Relaxed structures: BaPtSn3

One point defect at a time was put into BaPtSn3: Pt-on-Sn antisite (9-fold site); Pt vacancy. The perfect cell has 25 atoms. Its lattice was held, and the atoms relaxed.

BaPtSn3 (I4mm), relaxed in r2SCAN:
{"group": "I4mm", "cell": {"a": 4.934, "c": 11.148}, "sites": [["Ba", "2a", 0, 0, 0.0001], ["Pt", "2a", 0, 0, 0.6526], ["Sn", "2a", 0, 0, 0.4151], ["Sn", "4b", 0, 0.5, 0.2517]]}

BaPtSn3 (I4mm), relaxed in PBEsol:
{"group": "I4mm", "cell": {"a": 4.888, "c": 11.057}, "sites": [["Ba", "2a", 0, 0, 0.9996], ["Pt", "2a", 0, 0, 0.6523], ["Sn", "2a", 0, 0, 0.4155], ["Sn", "4b", 0, 0.5, 0.2519]]}

BaPtSn3 (I4mm), relaxed in r2SCAN+rVV10+SOC:
{"group": "I4mm", "cell": {"a": 4.905, "c": 11.076}, "sites": [["Ba", "2a", 0, 0, 0], ["Pt", "2a", 0, 0, 0.6525], ["Sn", "2a", 0, 0, 0.4151], ["Sn", "4b", 0, 0.5, 0.2518]]}

A neutral Pt-on-Sn antisite (9-fold site) in BaPtSn3 (I4mm), 25-atom cell, relaxed in r2SCAN:
{"group": "I4", "cell": {"a": 11.032, "c": 11.148}, "sites": [["Ba", "2a", 0, 0, 0.5959], ["Ba", "8c", 0.1004, 0.2962, 0.0969], ["Pt", "2a", 0, 0, 0.2188], ["Pt", "2a", 0, 0, 0.9568], ["Pt", "8c", 0.0989, 0.2982, 0.4457], ["Sn", "4b", 0, 0.5, 0.348], ["Sn", "8c", 0.096, 0.8082, 0.3414], ["Sn", "8c", 0.0991, 0.801, 0.8509], ["Sn", "8c", 0.101, 0.3001, 0.6843]]}

A neutral Pt-on-Sn antisite (9-fold site) in BaPtSn3 (I4mm), 25-atom cell, relaxed in PBEsol:
{"group": "I4", "cell": {"a": 10.93, "c": 11.057}, "sites": [["Ba", "2a", 0, 0, 0.5954], ["Ba", "8c", 0.1006, 0.2962, 0.0972], ["Pt", "2a", 0, 0, 0.215], ["Pt", "2a", 0, 0, 0.9624], ["Pt", "8c", 0.0995, 0.2981, 0.4459], ["Sn", "4b", 0, 0.5, 0.3481], ["Sn", "8c", 0.0959, 0.808, 0.3406], ["Sn", "8c", 0.0988, 0.8022, 0.8512], ["Sn", "8c", 0.1007, 0.3001, 0.6839]]}

A neutral Pt-on-Sn antisite (9-fold site) in BaPtSn3 (I4mm), 25-atom cell, relaxed in r2SCAN+rVV10+SOC:
{"group": "I4", "cell": {"a": 10.968, "c": 11.076}, "sites": [["Ba", "2a", 0, 0, 0.596], ["Ba", "8c", 0.1005, 0.2965, 0.0969], ["Pt", "2a", 0, 0, 0.2166], ["Pt", "2a", 0, 0, 0.9594], ["Pt", "8c", 0.0991, 0.2983, 0.4456], ["Sn", "4b", 0, 0.5, 0.3479], ["Sn", "8c", 0.0959, 0.8084, 0.3412], ["Sn", "8c", 0.0989, 0.8013, 0.8511], ["Sn", "8c", 0.1011, 0.3001, 0.6842]]}

A neutral Pt vacancy in BaPtSn3 (I4mm), 25-atom cell, relaxed in r2SCAN:
{"group": "I4", "cell": {"a": 11.032, "c": 11.148}, "sites": [["Ba", "2a", 0, 0, 0.1933], ["Ba", "8c", 0.1007, 0.3014, 0.6996], ["Pt", "8c", 0.0994, 0.3, 0.0465], ["Sn", "2a", 0, 0, 0.7837], ["Sn", "4b", 0, 0.5, 0.4483], ["Sn", "8c", 0.0978, 0.2985, 0.2849], ["Sn", "8c", 0.0985, 0.8036, 0.4528], ["Sn", "8c", 0.101, 0.8001, 0.947]]}

A neutral Pt vacancy in BaPtSn3 (I4mm), 25-atom cell, relaxed in PBEsol:
{"group": "I4", "cell": {"a": 10.93, "c": 11.057}, "sites": [["Ba", "2a", 0, 0, 0.1945], ["Ba", "8c", 0.1018, 0.3043, 0.701], ["Pt", "8c", 0.0993, 0.2989, 0.0469], ["Sn", "2a", 0, 0, 0.7658], ["Sn", "4b", 0, 0.5, 0.4487], ["Sn", "8c", 0.0972, 0.8062, 0.4576], ["Sn", "8c", 0.0983, 0.2973, 0.2855], ["Sn", "8c", 0.0997, 0.8025, 0.9437]]}

A neutral Pt vacancy in BaPtSn3 (I4mm), 25-atom cell, relaxed in r2SCAN+rVV10+SOC:
{"group": "I4", "cell": {"a": 10.968, "c": 11.076}, "sites": [["Ba", "2a", 0, 0, 0.1936], ["Ba", "8c", 0.1012, 0.3024, 0.6999], ["Pt", "8c", 0.0996, 0.2997, 0.0466], ["Sn", "2a", 0, 0, 0.7783], ["Sn", "4b", 0, 0.5, 0.4484], ["Sn", "8c", 0.0978, 0.8049, 0.4543], ["Sn", "8c", 0.0982, 0.2982, 0.2852], ["Sn", "8c", 0.1004, 0.801, 0.946]]}
